Relaxed structures: Ga4Se3S

In Ga4Se3S, one Ga atom in 16 (site 1 of 4) was replaced by Al, Ge or Hg. All runs used one cell of 32 atoms, in which the atoms and the lattice relaxed.

Al substituting for Ga (site 1 of 4) in Ga4Se3S (P3m1), 1 in 16, relaxed in PBE+D3(BJ) (GPAW):
{"group": "P3m1", "cell": {"a": 7.475, "c": 15.76}, "sites": [["Al", "1a", 0, 0, 0.08], ["Ga", "1a", 0, 0, 0.9213], ["Ga", "1b", "1/3", "2/3", 0.4249], ["Ga", "1b", "1/3", "2/3", 0.5802], ["Ga", "3d", 0.0019, 0.5009, 0.0711], ["Ga", "3d", 0.3333, 0.1666, 0.5803], ["Ga", "3d", 0.3333, 0.1666, 0.425], ["Ga", "3d", 0.5008, 0.0016, 0.9153], ["S", "1b", "1/3", "2/3", 0.8509], ["S", "3d", 0.3318, 0.1659, 0.8509], ["Se", "1b", "1/3", "2/3", 0.1488], ["Se", "1c", "2/3", "1/3", 0.3486], ["Se", "1c", "2/3", "1/3", 0.6565], ["Se", "3d", 0.1666, 0.3333, 0.3483], ["Se", "3d", 0.1667, 0.3334, 0.6565], ["Se", "3d", 0.335, 0.1675, 0.1489]]}

Ge substituting for Ga (site 1 of 4) in Ga4Se3S (P3m1), 1 in 16, spin-polarized, relaxed in PBE+D3(BJ) (GPAW):
{"group": "P3m1", "cell": {"a": 7.511, "c": 15.729}, "sites": [["Ga", "1a", 0, 0, 0.9141], ["Ga", "1b", "1/3", "2/3", 0.4246], ["Ga", "1b", "1/3", "2/3", 0.5805], ["Ga", "3d", 0.002, 0.501, 0.0715], ["Ga", "3d", 0.3334, 0.1667, 0.425], ["Ga", "3d", 0.3334, 0.1667, 0.5808], ["Ga", "3d", 0.5001, 0.0002, 0.9154], ["Ge", "1a", 0, 0, 0.0789], ["S", "1b", "1/3", "2/3", 0.8509], ["S", "3d", 0.336, 0.168, 0.85], ["Se", "1b", "1/3", "2/3", 0.1488], ["Se", "1c", "2/3", "1/3", 0.3488], ["Se", "1c", "2/3", "1/3", 0.6567], ["Se", "3d", 0.1665, 0.3329, 0.3486], ["Se", "3d", 0.1667, 0.3335, 0.6566], ["Se", "3d", 0.3447, 0.1724, 0.151]]}

Hg substituting for Ga (site 1 of 4) in Ga4Se3S (P3m1), 1 in 16, spin-polarized, relaxed in PBE+D3(BJ) (GPAW):
{"group": "P3m1", "cell": {"a": 7.535, "c": 15.464}, "sites": [["Ga", "1a", 0, 0, 0.9021], ["Ga", "1b", "1/3", "2/3", 0.4225], ["Ga", "1b", "1/3", "2/3", 0.5812], ["Ga", "3d", 0.3332, 0.1666, 0.5812], ["Ga", "3d", 0.3335, 0.1667, 0.4226], ["Ga", "3d", 0.5026, 0.0051, 0.919], ["Ga", "3d", 0.5062, 0.0124, 0.0799], ["Hg", "1a", 0, 0, 0.0612], ["S", "1b", "1/3", "2/3", 0.8563], ["S", "3d", 0.3414, 0.1707, 0.8452], ["Se", "1b", "1/3", "2/3", 0.1459], ["Se", "1c", "2/3", "1/3", 0.3464], ["Se", "1c", "2/3", "1/3", 0.6571], ["Se", "3d", 0.1667, 0.3333, 0.3462], ["Se", "3d", 0.1667, 0.3335, 0.6577], ["Se", "3d", 0.3394, 0.1697, 0.1571]]}
